Relaxed structures: NiCu2Al

In NiCu2Al, every Al atom was replaced by In or Pt. Each began in the structure of NiCu2Al, and the atoms and the lattice relaxed within its symmetry.

NiCu2In (F-43m), relaxed in PBEsol (our DFT code):
{"group": "F-43m", "cell": {"a": 5.953}, "sites": [["Cu", "4b", 0, 0, 0.5], ["Cu", "4d", 0.25, 0.25, 0.75], ["In", "4a", 0, 0, 0], ["Ni", "4c", 0.25, 0.25, 0.25]]}

NiCu2Pt (F-43m), spin-polarized, unstable to distortion according to a learned potential, relaxed in PBE (GPAW):
{"group": "F-43m", "cell": {"a": 5.9}, "sites": [["Cu", "4b", 0, 0, 0.5], ["Cu", "4d", 0.25, 0.25, 0.75], ["Ni", "4c", 0.25, 0.25, 0.25], ["Pt", "4a", 0, 0, 0]]}

NiCu2In (F-43m), held on the lattice of NiCu2Al, spin-polarized, relaxed in PBEsol (our DFT code):
{"group": "F-43m", "cell": {"a": 5.701}, "sites": [["Cu", "4b", 0, 0, 0.5], ["Cu", "4d", 0.25, 0.25, 0.75], ["In", "4a", 0, 0, 0], ["Ni", "4c", 0.25, 0.25, 0.25]]}

NiCu2In (F-43m), held on the lattice of NiCu2Al, spin-polarized, relaxed in PBE (GPAW):
{"group": "F-43m", "cell": {"a": 5.795}, "sites": [["Cu", "4b", 0, 0, 0.5], ["Cu", "4d", 0.25, 0.25, 0.75], ["In", "4a", 0, 0, 0], ["Ni", "4c", 0.25, 0.25, 0.25]]}
